Relaxed structures: LaTe

In LaTe, a fraction x of the Te atoms was replaced by S. Every composition used one cell of 6 atoms with 3 of these sites, and the atoms and the lattice relaxed.

LaTe (I4/mmm), relaxed in r2SCAN:
{"group": "I4/mmm", "cell": {"a": 4.592, "c": 6.493}, "sites": [["La", "2a", 0, 0, 0], ["Te", "2b", 0, 0, 0.5]]}

LaS (I4/mmm), relaxed in r2SCAN:
{"group": "I4/mmm", "cell": {"a": 4.162, "c": 5.892}, "sites": [["La", "2a", 0, 0, 0], ["S", "2b", 0, 0, 0.5]]}
